Relaxed structures: BaSrHf2O6

Films of BaSrHf2O6 with (100) faces were cut to different thicknesses. Each has the bulk's composition, and bare surfaces. The in-plane lattice was held at the bulk's, and all atoms relaxed.

The (100) surface of BaSrHf2O6 (I-42m), 5.9 Å film, relaxed in PBE (Quantum ESPRESSO):
20
Lattice="8.4002 0 0 0 5.8685 0 0 0 18.4477" pbc="T T F"
O 1.97 1.477 6.841
O 6.431 4.391 6.841
Ba 4.2 2.934 7.174
Sr 0 2.934 7.431
O 4.2 0 8.295
Hf 2.074 0.176 8.268
O 6.343 1.89 8.342
O 2.057 3.979 8.342
Hf 6.326 5.692 8.268
O 0 0 8.472
O 4.2 2.934 9.976
O 2.143 1.044 10.105
O 6.257 4.824 10.105
Hf 6.274 2.758 10.18
O 0 2.934 10.153
Hf 2.126 3.11 10.18
Sr 4.2 0 11.017
Ba 0 0 11.274
O 6.17 1.457 11.607
O 2.23 4.412 11.607

The (100) surface of BaSrHf2O6 (I-42m), 8.8 Å film, relaxed in PBE (Quantum ESPRESSO):
30
Lattice="8.4002 0 0 0 5.8685 0 0 0 21.3785" pbc="T T F"
O 1.978 1.769 6.748
O 6.423 4.1 6.748
Ba 4.2 2.934 7.542
O 4.2 0 7.731
Sr 0 2.934 7.71
O 0 0 7.867
Hf 2.091 0.193 7.872
Hf 6.309 5.675 7.872
O 6.338 1.769 8.902
O 2.062 4.099 8.902
O 2.201 1.16 9.588
O 6.2 4.708 9.588
Ba 0 0 10.689
Sr 4.2 0 10.689
O 0 2.934 10.689
Hf 2.121 2.934 10.689
O 4.2 2.934 10.689
Hf 6.28 2.934 10.689
O 6.2 1.16 11.791
O 2.201 4.708 11.791
O 2.062 1.769 12.477
O 6.338 4.099 12.477
O 0 0 13.511
Hf 6.309 0.193 13.506
Hf 2.091 5.675 13.506
O 4.2 0 13.647
Sr 0 2.934 13.669
Ba 4.2 2.934 13.837
O 6.423 1.769 14.631
O 1.978 4.1 14.631

The (100) surface of BaSrHf2O6 (I-42m), 11.7 Å film, relaxed in PBE (Quantum ESPRESSO):
40
Lattice="8.4002 0 0 0 5.8685 0 0 0 24.3092" pbc="T T F"
O 1.968 1.775 6.746
O 6.432 4.093 6.746
Ba 4.2 2.934 7.496
O 4.2 0 7.702
Sr 0 2.934 7.69
O 0 0 7.899
Hf 2.096 0.211 7.889
Hf 6.305 5.657 7.889
O 6.328 1.763 8.884
O 2.072 4.105 8.884
O 2.217 1.17 9.599
O 6.183 4.699 9.599
Hf 6.285 2.864 10.646
Hf 2.115 3.004 10.646
O 0 2.934 10.665
O 4.2 2.934 10.697
Ba 0 0 10.754
Sr 4.2 0 10.788
O 6.223 1.216 11.911
O 2.177 4.652 11.911
O 2.023 1.718 12.399
O 6.377 4.15 12.399
Sr 0 2.934 13.521
O 0 0 13.612
O 4.2 0 13.644
Ba 4.2 2.934 13.555
Hf 2.085 0.07 13.663
Hf 6.315 5.799 13.663
O 6.417 1.765 14.71
O 1.983 4.104 14.71
O 2.128 1.171 15.425
O 6.272 4.697 15.425
Hf 6.296 2.723 16.42
O 4.2 2.934 16.411
Hf 2.105 3.145 16.42
Sr 4.2 0 16.619
O 0 2.934 16.607
Ba 0 0 16.813
O 6.168 1.159 17.563
O 2.232 4.709 17.563
